Relaxed structures: WMoSe3Te

In WMoSe3Te, one Se atom in 18 (site 2 of 6) was replaced by P, As or I. All runs used one cell of 36 atoms, in which the atoms and the lattice relaxed.

WMoSe3Te (P3m1), relaxed in PBE+D3(BJ) (GPAW):
{"group": "P3m1", "cell": {"a": 3.328, "c": 25.93}, "sites": [["Mo", "1a", 0, 0, 0.3796], ["Mo", "1c", "2/3", "1/3", 0.123], ["Se", "1a", 0, 0, 0.0597], ["Se", "1a", 0, 0, 0.5593], ["Se", "1a", 0, 0, 0.6879], ["Se", "1c", "2/3", "1/3", 0.3158], ["Se", "1c", "2/3", "1/3", 0.4435], ["Se", "1c", "2/3", "1/3", 0.8036], ["Te", "1a", 0, 0, 0.1959], ["Te", "1c", "2/3", "1/3", 0.9408], ["W", "1a", 0, 0, 0.8673], ["W", "1c", "2/3", "1/3", 0.6235]]}

P substituting for Se (site 2 of 6) in WMoSe3Te (P3m1), 1 in 18, relaxed in PBE+D3(BJ) (GPAW):
{"group": "P31m", "cell": {"a": 5.769, "c": 25.579}, "sites": [["Mo", "1a", 0, 0, 0.1262], ["Mo", "2b", "1/3", "2/3", 0.1268], ["Mo", "3c", 0, 0.3282, 0.3751], ["P", "1a", 0, 0, 0.3165], ["Se", "1a", 0, 0, 0.4411], ["Se", "1a", 0, 0, 0.8036], ["Se", "2b", "1/3", "2/3", 0.312], ["Se", "2b", "1/3", "2/3", 0.4398], ["Se", "2b", "1/3", "2/3", 0.8036], ["Se", "3c", 0, 0.3333, 0.6875], ["Se", "3c", 0, 0.3334, 0.5574], ["Se", "3c", 0, 0.3341, 0.0625], ["Te", "1a", 0, 0, 0.9425], ["Te", "2b", "1/3", "2/3", 0.9425], ["Te", "3c", 0, 0.3306, 0.2005], ["W", "1a", 0, 0, 0.6225], ["W", "2b", "1/3", "2/3", 0.6225], ["W", "3c", 0, 0.3333, 0.868]]}

As substituting for Se (site 2 of 6) in WMoSe3Te (P3m1), 1 in 18, relaxed in PBE+D3(BJ) (GPAW):
{"group": "P31m", "cell": {"a": 5.777, "c": 25.604}, "sites": [["As", "1a", 0, 0, 0.3125], ["Mo", "1a", 0, 0, 0.1258], ["Mo", "2b", "1/3", "2/3", 0.1261], ["Mo", "3c", 0, 0.3336, 0.3763], ["Se", "1a", 0, 0, 0.4406], ["Se", "1a", 0, 0, 0.8037], ["Se", "2b", "1/3", "2/3", 0.3129], ["Se", "2b", "1/3", "2/3", 0.4412], ["Se", "2b", "1/3", "2/3", 0.8037], ["Se", "3c", 0, 0.3332, 0.5577], ["Se", "3c", 0, 0.3334, 0.6876], ["Se", "3c", 0, 0.3338, 0.0621], ["Te", "1a", 0, 0, 0.9423], ["Te", "2b", "1/3", "2/3", 0.9423], ["Te", "3c", 0, 0.3315, 0.1997], ["W", "1a", 0, 0, 0.6227], ["W", "2b", "1/3", "2/3", 0.6227], ["W", "3c", 0, 0.3333, 0.868]]}

I substituting for Se (site 2 of 6) in WMoSe3Te (P3m1), 1 in 18, spin-polarized, relaxed in PBE+D3(BJ) (GPAW):
{"group": "P31m", "cell": {"a": 5.78, "c": 26.135}, "sites": [["I", "1a", 0, 0, 0.3097], ["Mo", "1a", 0, 0, 0.1201], ["Mo", "2b", "1/3", "2/3", 0.1198], ["Mo", "3c", 0, 0.3477, 0.3836], ["Se", "1a", 0, 0, 0.4438], ["Se", "1a", 0, 0, 0.8035], ["Se", "2b", "1/3", "2/3", 0.3187], ["Se", "2b", "1/3", "2/3", 0.448], ["Se", "2b", "1/3", "2/3", 0.8035], ["Se", "3c", 0, 0.3329, 0.5615], ["Se", "3c", 0, 0.3331, 0.0572], ["Se", "3c", 0, 0.3335, 0.6888], ["Te", "1a", 0, 0, 0.9394], ["Te", "2b", "1/3", "2/3", 0.9394], ["Te", "3c", 0, 0.3351, 0.1922], ["W", "1a", 0, 0, 0.6251], ["W", "2b", "1/3", "2/3", 0.625], ["W", "3c", 0, 0.3334, 0.8666]]}
